Cubic MgScIrSi from first principles

MgScIrSi was modelled from MgScIrSn (F-43m) by replacing Sn by Si.

Method
We optimised the atoms and lattice with plane-wave r2SCAN in VASP, keeping the symmetry. We then ran the hybrid HSE06 (VASP) on the result.

Computing times, on virtual CPUs of a shared Intel Xeon server
Method | k-points | One run
r2SCAN (VASP) | 9×9×9 | not given
SCAN (GPAW) | 9×9×9 | 2.1 min on 2 CPUs
TASK (VASP) | 9×9×9 | not given
HSE06 (VASP) | 5×5×5 | not given
One run is the wall time to compute the 4-atom cell from scratch, at fixed geometry with those k-points, plus any analysis of its bands, orbitals and charges, which differs between methods.

Spin-orbit coupling is left out of the gap, though the crystal holds Ir. A mobility here is the drift mobility that phonons alone allow, with no impurities, defects or alloy disorder; a Hall mobility can be 0.6 to 2 times that. It is from the Boltzmann equation at the r2SCAN geometry, with bands fitted to a separate HSE06 run and spin–orbit coupling added. The phonons and couplings are PBEsol's, as the program for them takes no meta-GGA. The phonons are adjusted to match the speeds of sound and zone-centre vibrations of r2SCAN (VASP), and PBEsol's permittivity is lowered by a rule tuned to measured ones. In tests with r2SCAN the mobility was 0.7 to 1.2 times the highest measured one for the purest crystals (Si, Ge, GaAs and InP). Across 33 crystals this ratio was typically 1.3, as it was with PBEsol, and between 0.8 and 5 in four cases out of five. A change of under about 10% can be numerical.

Properties
Method | Band gap (eV) | Formation energy (eV/atom) | Volume per atom (Å³) | Electron mobility at 300 K (mean over directions), in cm²/(V s)
r2SCAN | 1.02 | −0.649 | 15.35 | 203
HSE06 | 1.27 | n/a | n/a | n/a

In r2SCAN the gap is indirect; the valence edge is mainly Sc d and Ir p. All-electron LDA in the program Elk disagrees on the band gap, giving 0.70 eV.

Stability
At 0 K, r2SCAN finds no imaginary vibration at the zone centre, though the machine-learned potential MACE-MPA-0 finds it unstable against strain.

Structure
The crystal is cubic, F-43m (No. 216), with a = 6.262 Å. Its sites are Mg 4c (1/4, 1/4, 1/4); Sc 4a (0, 0, 0); Si 4b (0, 0, 1/2); Ir 4d (1/4, 1/4, 3/4).